Computed properties of GaTaO4 (F-43m)

GaTaO4 was built from GaVO4 (I-4; itself a constructed crystal) by replacing V by Ta.

Our DFT code relaxed the cell in PBEsol, with our DFT code's soft PAW datasets, plane waves to 420 eV, Gaussian smearing of 0.02 eV. That geometry also served for the hybrid HSE06 (VASP). A copy was also relaxed with the machine-learned potential MACE-MPA-0+D3(BJ).

Computing times, on virtual CPUs of a shared AMD EPYC server
Method | k-points | One run
PBEsol (our DFT code) | 6×6×6 | 10 s on 1 CPU
r2SCAN (our DFT code) | 6×6×6 | 20 s on 1 CPU
mBEEF (VASP) | 6×6×6 | not given
HSE06 (VASP) | 3×3×3 | not given
HSE12 (our DFT code) | 3×3×3 | 26 s on 1 CPU
RPA@r2SCAN (VASP) | n/a | not given
HSE06+BSE (VASP) | 6×6×6 | not given
MACE-MPA-0+D3(BJ) | n/a | under 1 s on 1 CPU
One run is the wall time to compute the 6-atom cell from scratch, at fixed geometry with those k-points, plus any analysis of its bands, orbitals and charges, which differs between methods. The time of a method with +BSE in its name includes its semilocal bands and screening, but not the run whose gap it borrows. The RPA's time for a cell covers about twenty starts of its program, on the primitive cell and several k-meshes, which count as one run.

The crystal is cubic (F-43m). Its primitive cell in POSCAR format:
GaTaO4
1.0
-2.9831 2.9831 4.2188
2.9831 -2.9831 4.2188
2.9831 2.9831 -4.2188
O Ta Ga
4 1 1
Direct
0.1244 0.3731 0.2488
0.6269 0.8756 0.7512
0.1244 0.8756 0.7512
0.1244 0.8756 0.2488
0.25 0.75 0.5
0 0 0

Ta has 4 O at 1.84 Å; Ga has 4 O at 1.82 Å.

Property | Method and value
Band gap (eV) | PBEsol gives 4.89, HSE06 gives 6.39
Formation energy (eV/atom) | PBEsol gives −2.364
Volume per atom (Å³) | PBEsol gives 25.03, MACE-MPA-0+D3(BJ) gives 25.53
Mean static permittivity | PBEsol gives 3.9
Bulk modulus (GPa) | PBEsol gives 94, MACE-MPA-0+D3(BJ) gives 81
Harmonic-mean electron mass (m_e) | PBEsol gives 0.793

In PBEsol the gap is direct; the valence edge is mainly O p; the conduction edge is mainly Ta s and O s. Excitons were added by the Bethe-Salpeter equation (HSE06+BSE, in VASP), on PBEsol bands moved rigidly to the gap of HSE06. In tests, such excitons' binding energies lay up to 35% above those of published calculations. The ions are held still. In a polar crystal their screening weakens the real binding, at times severalfold if it is well under 1 eV. The equation's k-mesh and limited bands can put its refractive index 5% off, or 10% near the absorption edge. HSE06's gap is often 1 to 3 eV too narrow in a wide-gap crystal, and about 1 eV in a thin film, which puts the excitons too low by as much, and an index up to 15% too high. In HSE06+BSE, the lowest direct exciton's binding energy is 1.72 eV, the lowest bright exciton's energy is 4.92 eV and the mean refractive index at 589 nm is 1.64. The binding energy counts from the smallest direct gap, and that exciton is dark or weak.

A sample of this composition has been made, with a cell that fits P2/c (Wei et al., 2022).

At 0 K, PBEsol finds no imaginary vibration at the zone centre, though MACE-MPA-0+D3(BJ) finds it unstable, with imaginary vibration at the zone centre (down to 40i cm⁻¹). The RPA's numerical error is about 5 meV per atom in a crystal with a clear gap and 15 in one without, or at times three times that, so it doesn't resolve smaller differences. In RPA@r2SCAN (VASP), at the PBEsol geometry and so with some strain energy, this crystal's formation energy from the elements is −2.475 eV/atom.